Relaxed structures: GaInO3

In GaInO3, one In atom in 8 was replaced by Mg or Zn. All runs used one cell of 40 atoms, in which the atoms and the lattice relaxed.

GaInO3 (R32), relaxed in r2SCAN (VASP):
{"group": "R32", "cell": {"a": 5.279, "c": 13.937}, "sites": [["Ga", "6c", 0, 0, 0.1048], ["In", "6c", 0, 0, 0.3923], ["O", "9d", 0, 0.7218, 0], ["O", "9e", 0, 0.3242, 0.5]]}

Mg substituting for In in GaInO3 (R32), 1 in 8, spin-polarized, relaxed in r2SCAN (VASP):
{"group": "R3", "cell": {"a": 10.507, "c": 13.911}, "sites": [["Ga", "3a", 0, 0, 0.1061], ["Ga", "3a", 0, 0, 0.8951], ["Ga", "9b", 0.1661, 0.8322, 0.4377], ["Ga", "9b", 0.1693, 0.8287, 0.2289], ["In", "3a", 0, 0, 0.398], ["In", "9b", 0.0049, 0.5004, 0.39], ["In", "9b", 0.1668, 0.3353, 0.9398], ["Mg", "3a", 0, 0, 0.6062], ["O", "9b", 0, 0.3371, 0.4998], ["O", "9b", 0.001, 0.641, 0.0003], ["O", "9b", 0.0049, 0.8413, 0.502], ["O", "9b", 0.0055, 0.8337, 0.834], ["O", "9b", 0.0287, 0.1941, 0.3335], ["O", "9b", 0.14, 0.0005, 0.9999], ["O", "9b", 0.1646, 0.6702, 0.8327], ["O", "9b", 0.1757, 0.4783, 0.333]]}

Mg substituting for In in GaInO3 (R32), 1 in 8, spin-polarized, relaxed in PBEsol (VASP):
{"group": "R3", "cell": {"a": 10.517, "c": 13.891}, "sites": [["Ga", "3a", 0, 0, 0.1065], ["Ga", "3a", 0, 0, 0.8944], ["Ga", "9b", 0.1663, 0.8323, 0.4382], ["Ga", "9b", 0.1691, 0.8284, 0.2284], ["In", "3a", 0, 0, 0.3977], ["In", "9b", 0.0047, 0.5002, 0.3896], ["In", "9b", 0.1667, 0.3353, 0.94], ["Mg", "3a", 0, 0, 0.6067], ["O", "9b", 0.0011, 0.6409, 0.0002], ["O", "9b", 0.0042, 0.3336, 0.8331], ["O", "9b", 0.0053, 0.8419, 0.5022], ["O", "9b", 0.006, 0.8337, 0.834], ["O", "9b", 0.029, 0.1941, 0.3334], ["O", "9b", 0.1397, 0.0004, 0.9998], ["O", "9b", 0.1646, 0.6706, 0.8325], ["O", "9b", 0.1755, 0.4777, 0.3333]]}

Zn substituting for In in GaInO3 (R32), 1 in 8, spin-polarized, relaxed in r2SCAN (VASP):
{"group": "R3", "cell": {"a": 10.511, "c": 13.907}, "sites": [["Ga", "3a", 0, 0, 0.1056], ["Ga", "3a", 0, 0, 0.8954], ["Ga", "9b", 0.1665, 0.8314, 0.4384], ["Ga", "9b", 0.1684, 0.8305, 0.2284], ["In", "3a", 0, 0, 0.3981], ["In", "9b", 0.0033, 0.5005, 0.3905], ["In", "9b", 0.1669, 0.3345, 0.9402], ["O", "9b", 0.0008, 0.6401, 0.0005], ["O", "9b", 0.0008, 0.3383, 0.4996], ["O", "9b", 0.0025, 0.8391, 0.5007], ["O", "9b", 0.0053, 0.8339, 0.8336], ["O", "9b", 0.0288, 0.1958, 0.3344], ["O", "9b", 0.1399, 0.0003, 0], ["O", "9b", 0.1652, 0.6703, "5/6"], ["O", "9b", 0.174, 0.4788, 0.3308], ["Zn", "3a", 0, 0, 0.6094]]}
